Relaxed structures: TiN

In TiN, one Ti atom in 16 was replaced by V, Mo or In. All runs used one cell of 32 atoms, in which the atoms and the lattice relaxed.

V substituting for Ti in TiN (Fm-3m), 1 in 16, relaxed in PBEsol (VASP):
{"group": "Im-3m", "cell": {"a": 8.396}, "sites": [["N", "8c", 0.25, 0.25, 0.25], ["N", "12d", 0, 0.25, 0.5], ["N", "12e", 0, 0, 0.2493], ["Ti", "6b", 0, 0, 0.5], ["Ti", "24h", 0, 0.2492, 0.2492], ["V", "2a", 0, 0, 0]]}

Mo substituting for Ti in TiN (Fm-3m), 1 in 16, relaxed in PBEsol (VASP):
{"group": "Im-3m", "cell": {"a": 8.421}, "sites": [["Mo", "2a", 0, 0, 0], ["N", "8c", 0.25, 0.25, 0.25], ["N", "12d", 0, 0.25, 0.5], ["N", "12e", 0, 0, 0.2545], ["Ti", "6b", 0, 0, 0.5], ["Ti", "24h", 0, 0.2504, 0.2504]]}

In substituting for Ti in TiN (Fm-3m), 1 in 16, relaxed in PBEsol (VASP):
{"group": "Im-3m", "cell": {"a": 8.48}, "sites": [["In", "2a", 0, 0, 0], ["N", "8c", 0.25, 0.25, 0.25], ["N", "12d", 0, 0.25, 0.5], ["N", "12e", 0, 0, 0.258], ["Ti", "6b", 0, 0, 0.5], ["Ti", "24h", 0, 0.2554, 0.2554]]}
